Relaxed structures: Nb4Pt

In Nb4Pt, a fraction x of the Nb atoms was replaced by Ta. Every composition used one cell of 5 atoms with 4 of these sites, and the atoms and the lattice relaxed.

Nb4Pt (C2/m), relaxed in SG4 (VASP):
{"group": "C2/m", "cell": {"a": 13.329, "b": 4.601, "c": 2.758, "beta": 96.87}, "sites": [["Nb", "4i", 0.0977, 0.5, 0.427], ["Nb", "4i", 0.2031, 0, 0.8127], ["Pt", "2a", 0, 0, 0]]}

TaNb3Pt (Cm), relaxed in r2SCAN (our DFT code):
{"group": "Cm", "cell": {"a": 13.327, "b": 4.682, "c": 2.784, "beta": 96.68}, "sites": [["Nb", "2a", 0.0978, 0.5, 0.4175], ["Nb", "2a", 0.2966, 0.5, 0.1982], ["Nb", "2a", 0.4018, 0, 0.5719], ["Pt", "2a", 0.0008, 0, 0.9962], ["Ta", "2a", 0.203, 0, 0.8163]]}

TaNb3Pt (Cm), relaxed in PBEsol (our DFT code):
{"group": "Cm", "cell": {"a": 13.278, "b": 4.625, "c": 2.766, "beta": 96.69}, "sites": [["Nb", "2a", 0.0978, 0.5, 0.4208], ["Nb", "2a", 0.2969, 0.5, 0.1966], ["Nb", "2a", 0.4018, 0, 0.5699], ["Pt", "2a", 0.0006, 0, 0.9958], ["Ta", "2a", 0.203, 0, 0.817]]}

Ta2Nb2Pt (Cm), relaxed in r2SCAN (our DFT code):
{"group": "Cm", "cell": {"a": 13.331, "b": 4.678, "c": 2.787, "beta": 96.88}, "sites": [["Nb", "2a", 0.0988, 0.5, 0.4153], ["Nb", "2a", 0.2964, 0.5, 0.1966], ["Pt", "2a", 0.4997, 0.5, 0.9915], ["Ta", "2a", 0.2029, 0, 0.8191], ["Ta", "2a", 0.4022, 0, 0.5775]]}

Ta2Nb2Pt (Cm), relaxed in PBEsol (our DFT code):
{"group": "Cm", "cell": {"a": 13.287, "b": 4.625, "c": 2.769, "beta": 96.87}, "sites": [["Nb", "2a", 0.0988, 0.5, 0.419], ["Nb", "2a", 0.2966, 0.5, 0.195], ["Pt", "2a", 0.4996, 0.5, 0.9912], ["Ta", "2a", 0.2028, 0, 0.8194], ["Ta", "2a", 0.4022, 0, 0.5754]]}

Ta2Nb2Pt (Cm), relaxed in SG4 (VASP):
{"group": "Cm", "cell": {"a": 13.283, "b": 4.628, "c": 2.77, "beta": 96.93}, "sites": [["Nb", "2a", 0.0988, 0.5, 0.4177], ["Nb", "2a", 0.2967, 0.5, 0.1951], ["Pt", "2a", 0.4997, 0.5, 0.9922], ["Ta", "2a", 0.2025, 0, 0.8184], ["Ta", "2a", 0.4022, 0, 0.5766]]}

Ta2Nb2Pt (Cm), relaxed in HSE06 (our DFT code):
{"group": "Cm", "cell": {"a": 13.298, "b": 4.7, "c": 2.767, "beta": 96.86}, "sites": [["Nb", "2a", 0.0994, 0.5, 0.4133], ["Nb", "2a", 0.2954, 0.5, 0.1972], ["Pt", "2a", 0.4998, 0.5, 0.9959], ["Ta", "2a", 0.2028, 0, 0.8184], ["Ta", "2a", 0.4025, 0, 0.5752]]}

Ta3NbPt (Cm), relaxed in r2SCAN (our DFT code):
{"group": "Cm", "cell": {"a": 13.35, "b": 4.672, "c": 2.788, "beta": 97.13}, "sites": [["Nb", "2a", 0.2967, 0.5, 0.1929], ["Pt", "2a", 0.0007, 0, 0.9968], ["Ta", "2a", 0.0984, 0.5, 0.4098], ["Ta", "2a", 0.203, 0, 0.8209], ["Ta", "2a", 0.4013, 0, 0.5795]]}

Ta3NbPt (Cm), relaxed in PBEsol (our DFT code):
{"group": "Cm", "cell": {"a": 13.309, "b": 4.622, "c": 2.771, "beta": 97.08}, "sites": [["Nb", "2a", 0.2969, 0.5, 0.1919], ["Pt", "2a", 0.0005, 0, 0.9962], ["Ta", "2a", 0.0984, 0.5, 0.4136], ["Ta", "2a", 0.203, 0, 0.8214], ["Ta", "2a", 0.4012, 0, 0.577]]}

Ta4Pt (C2/m), relaxed in PBEsol (our DFT code):
{"group": "C2/m", "cell": {"a": 13.255, "b": 4.644, "c": 2.775, "beta": 97.01}, "sites": [["Pt", "2a", 0, 0, 0], ["Ta", "4i", 0.0988, 0.5, 0.4161], ["Ta", "4i", 0.2029, 0, 0.8122]]}

Ta4Pt (C2/m), relaxed in SG4 (VASP):
{"group": "C2/m", "cell": {"a": 13.262, "b": 4.65, "c": 2.779, "beta": 97.1}, "sites": [["Pt", "2a", 0, 0, 0], ["Ta", "4i", 0.0987, 0.5, 0.4145], ["Ta", "4i", 0.2028, 0, 0.8116]]}

Ta4Pt (C2/m), relaxed in HSE06 (our DFT code):
{"group": "C2/m", "cell": {"a": 13.298, "b": 4.711, "c": 2.778, "beta": 97.15}, "sites": [["Pt", "2a", 0, 0, 0], ["Ta", "4i", 0.0987, 0.5, 0.4121], ["Ta", "4i", 0.2035, 0, 0.811]]}
